Relaxed structures: CdRhNiPb

In CdRhNiPb, every Rh atom was replaced by Co, Ru, Ir or Pt. Each began in the structure of CdRhNiPb, and the atoms and the lattice relaxed within its symmetry.

CdRhNiPb (F-43m), relaxed in LAK (VASP):
{"group": "F-43m", "cell": {"a": 6.613}, "sites": [["Cd", "4a", 0, 0, 0], ["Ni", "4c", 0.25, 0.25, 0.25], ["Pb", "4b", 0, 0, 0.5], ["Rh", "4d", 0.25, 0.25, 0.75]]}

CdRhNiPb (F-43m), relaxed in r2SCAN-L (VASP):
{"group": "F-43m", "cell": {"a": 6.494}, "sites": [["Cd", "4a", 0, 0, 0], ["Ni", "4c", 0.25, 0.25, 0.25], ["Pb", "4b", 0, 0, 0.5], ["Rh", "4d", 0.25, 0.25, 0.75]]}

CdCoNiPb (F-43m), spin-polarized, relaxed in PBEsol (our DFT code):
{"group": "F-43m", "cell": {"a": 6.278}, "sites": [["Cd", "4a", 0, 0, 0], ["Co", "4d", 0.25, 0.25, 0.75], ["Ni", "4c", 0.25, 0.25, 0.25], ["Pb", "4b", 0, 0, 0.5]]}

CdCoNiPb (F-43m), spin-polarized, relaxed in LDA (GPAW) (doubtful):
{"group": "F-43m", "cell": {"a": 6.175}, "sites": [["Cd", "4a", 0, 0, 0], ["Co", "4d", 0.25, 0.25, 0.75], ["Ni", "4c", 0.25, 0.25, 0.25], ["Pb", "4b", 0, 0, 0.5]]}

CdCoNiPb (F-43m), spin-polarized, relaxed in LAK (VASP):
{"group": "F-43m", "cell": {"a": 6.6}, "sites": [["Cd", "4a", 0, 0, 0], ["Co", "4d", 0.25, 0.25, 0.75], ["Ni", "4c", 0.25, 0.25, 0.25], ["Pb", "4b", 0, 0, 0.5]]}

CdCoNiPb (F-43m), spin-polarized, relaxed in r2SCAN-L (VASP):
{"group": "F-43m", "cell": {"a": 6.423}, "sites": [["Cd", "4a", 0, 0, 0], ["Co", "4d", 0.25, 0.25, 0.75], ["Ni", "4c", 0.25, 0.25, 0.25], ["Pb", "4b", 0, 0, 0.5]]}

CdCoNiPb (F-43m), spin-polarized, relaxed in HSE06 (our DFT code):
{"group": "F-43m", "cell": {"a": 6.471}, "sites": [["Cd", "4a", 0, 0, 0], ["Co", "4d", 0.25, 0.25, 0.75], ["Ni", "4c", 0.25, 0.25, 0.25], ["Pb", "4b", 0, 0, 0.5]]}

CdRuNiPb (F-43m), relaxed in PBEsol (our DFT code):
{"group": "F-43m", "cell": {"a": 6.378}, "sites": [["Cd", "4a", 0, 0, 0], ["Ni", "4c", 0.25, 0.25, 0.25], ["Pb", "4b", 0, 0, 0.5], ["Ru", "4d", 0.25, 0.25, 0.75]]}

CdRuNiPb (F-43m), relaxed in LDA (GPAW):
{"group": "F-43m", "cell": {"a": 6.306}, "sites": [["Cd", "4a", 0, 0, 0], ["Ni", "4c", 0.25, 0.25, 0.25], ["Pb", "4b", 0, 0, 0.5], ["Ru", "4d", 0.25, 0.25, 0.75]]}

CdRuNiPb (F-43m), relaxed in LAK (VASP):
{"group": "F-43m", "cell": {"a": 6.574}, "sites": [["Cd", "4a", 0, 0, 0], ["Ni", "4c", 0.25, 0.25, 0.25], ["Pb", "4b", 0, 0, 0.5], ["Ru", "4d", 0.25, 0.25, 0.75]]}

CdRuNiPb (F-43m), relaxed in r2SCAN-L (VASP):
{"group": "F-43m", "cell": {"a": 6.471}, "sites": [["Cd", "4a", 0, 0, 0], ["Ni", "4c", 0.25, 0.25, 0.25], ["Pb", "4b", 0, 0, 0.5], ["Ru", "4d", 0.25, 0.25, 0.75]]}

CdRuNiPb (F-43m), relaxed in HSE06 (our DFT code):
{"group": "F-43m", "cell": {"a": 6.393}, "sites": [["Cd", "4a", 0, 0, 0], ["Ni", "4c", 0.25, 0.25, 0.25], ["Pb", "4b", 0, 0, 0.5], ["Ru", "4d", 0.25, 0.25, 0.75]]}

CdIrNiPb (F-43m), unstable to distortion according to a learned potential, relaxed in PBEsol (our DFT code):
{"group": "F-43m", "cell": {"a": 6.43}, "sites": [["Cd", "4a", 0, 0, 0], ["Ir", "4d", 0.25, 0.25, 0.75], ["Ni", "4c", 0.25, 0.25, 0.25], ["Pb", "4b", 0, 0, 0.5]]}

CdIrNiPb (F-43m), unstable to distortion according to a learned potential, relaxed in LDA (GPAW):
{"group": "F-43m", "cell": {"a": 6.355}, "sites": [["Cd", "4a", 0, 0, 0], ["Ir", "4d", 0.25, 0.25, 0.75], ["Ni", "4c", 0.25, 0.25, 0.25], ["Pb", "4b", 0, 0, 0.5]]}

CdIrNiPb (F-43m), unstable to distortion according to a learned potential, relaxed in LAK (VASP):
{"group": "F-43m", "cell": {"a": 6.624}, "sites": [["Cd", "4a", 0, 0, 0], ["Ir", "4d", 0.25, 0.25, 0.75], ["Ni", "4c", 0.25, 0.25, 0.25], ["Pb", "4b", 0, 0, 0.5]]}

CdIrNiPb (F-43m), unstable to distortion according to a learned potential, relaxed in r2SCAN-L (VASP):
{"group": "F-43m", "cell": {"a": 6.53}, "sites": [["Cd", "4a", 0, 0, 0], ["Ir", "4d", 0.25, 0.25, 0.75], ["Ni", "4c", 0.25, 0.25, 0.25], ["Pb", "4b", 0, 0, 0.5]]}

CdIrNiPb (F-43m), unstable to distortion according to a learned potential, relaxed in HSE06 (our DFT code):
{"group": "F-43m", "cell": {"a": 6.447}, "sites": [["Cd", "4a", 0, 0, 0], ["Ir", "4d", 0.25, 0.25, 0.75], ["Ni", "4c", 0.25, 0.25, 0.25], ["Pb", "4b", 0, 0, 0.5]]}

CdPtNiPb (F-43m), unstable to distortion according to a learned potential, relaxed in PBEsol (our DFT code):
{"group": "F-43m", "cell": {"a": 6.502}, "sites": [["Cd", "4a", 0, 0, 0], ["Ni", "4c", 0.25, 0.25, 0.25], ["Pb", "4b", 0, 0, 0.5], ["Pt", "4d", 0.25, 0.25, 0.75]]}

CdPtNiPb (F-43m), unstable to distortion according to a learned potential, relaxed in LDA (GPAW):
{"group": "F-43m", "cell": {"a": 6.425}, "sites": [["Cd", "4a", 0, 0, 0], ["Ni", "4c", 0.25, 0.25, 0.25], ["Pb", "4b", 0, 0, 0.5], ["Pt", "4d", 0.25, 0.25, 0.75]]}

CdPtNiPb (F-43m), unstable to distortion according to a learned potential, relaxed in LAK (VASP):
{"group": "F-43m", "cell": {"a": 6.729}, "sites": [["Cd", "4a", 0, 0, 0], ["Ni", "4c", 0.25, 0.25, 0.25], ["Pb", "4b", 0, 0, 0.5], ["Pt", "4d", 0.25, 0.25, 0.75]]}

CdPtNiPb (F-43m), unstable to distortion according to a learned potential, relaxed in r2SCAN-L (VASP):
{"group": "F-43m", "cell": {"a": 6.612}, "sites": [["Cd", "4a", 0, 0, 0], ["Ni", "4c", 0.25, 0.25, 0.25], ["Pb", "4b", 0, 0, 0.5], ["Pt", "4d", 0.25, 0.25, 0.75]]}

CdPtNiPb (F-43m), unstable to distortion according to a learned potential, relaxed in N12-SX (VASP):
{"group": "F-43m", "cell": {"a": 6.537}, "sites": [["Cd", "4a", 0, 0, 0], ["Ni", "4c", 0.25, 0.25, 0.25], ["Pb", "4b", 0, 0, 0.5], ["Pt", "4d", 0.25, 0.25, 0.75]]}

CdPtNiPb (F-43m), unstable to distortion according to a learned potential, relaxed in HSE06 (our DFT code):
{"group": "F-43m", "cell": {"a": 6.542}, "sites": [["Cd", "4a", 0, 0, 0], ["Ni", "4c", 0.25, 0.25, 0.25], ["Pb", "4b", 0, 0, 0.5], ["Pt", "4d", 0.25, 0.25, 0.75]]}

CdCoNiPb (F-43m), held on the lattice of CdRhNiPb, spin-polarized, relaxed in r2SCAN (our DFT code):
{"group": "F-43m", "cell": {"a": 6.431}, "sites": [["Cd", "4a", 0, 0, 0], ["Co", "4d", 0.25, 0.25, 0.75], ["Ni", "4c", 0.25, 0.25, 0.25], ["Pb", "4b", 0, 0, 0.5]]}

CdCoNiPb (F-43m), held on the lattice of CdRhNiPb, spin-polarized, relaxed in PBEsol (our DFT code):
{"group": "F-43m", "cell": {"a": 6.393}, "sites": [["Cd", "4a", 0, 0, 0], ["Co", "4d", 0.25, 0.25, 0.75], ["Ni", "4c", 0.25, 0.25, 0.25], ["Pb", "4b", 0, 0, 0.5]]}

CdCoNiPb (F-43m), held on the lattice of CdRhNiPb, spin-polarized, relaxed in LDA (GPAW):
{"group": "F-43m", "cell": {"a": 6.325}, "sites": [["Cd", "4a", 0, 0, 0], ["Co", "4d", 0.25, 0.25, 0.75], ["Ni", "4c", 0.25, 0.25, 0.25], ["Pb", "4b", 0, 0, 0.5]]}

CdCoNiPb (F-43m), held on the lattice of CdRhNiPb, spin-polarized, relaxed in LAK (VASP):
{"group": "F-43m", "cell": {"a": 6.613}, "sites": [["Cd", "4a", 0, 0, 0], ["Co", "4d", 0.25, 0.25, 0.75], ["Ni", "4c", 0.25, 0.25, 0.25], ["Pb", "4b", 0, 0, 0.5]]}

CdCoNiPb (F-43m), held on the lattice of CdRhNiPb, spin-polarized, relaxed in r2SCAN-L (VASP):
{"group": "F-43m", "cell": {"a": 6.494}, "sites": [["Cd", "4a", 0, 0, 0], ["Co", "4d", 0.25, 0.25, 0.75], ["Ni", "4c", 0.25, 0.25, 0.25], ["Pb", "4b", 0, 0, 0.5]]}

CdCoNiPb (F-43m), held on the lattice of CdRhNiPb, spin-polarized, relaxed in HSE06 (our DFT code):
{"group": "F-43m", "cell": {"a": 6.411}, "sites": [["Cd", "4a", 0, 0, 0], ["Co", "4d", 0.25, 0.25, 0.75], ["Ni", "4c", 0.25, 0.25, 0.25], ["Pb", "4b", 0, 0, 0.5]]}
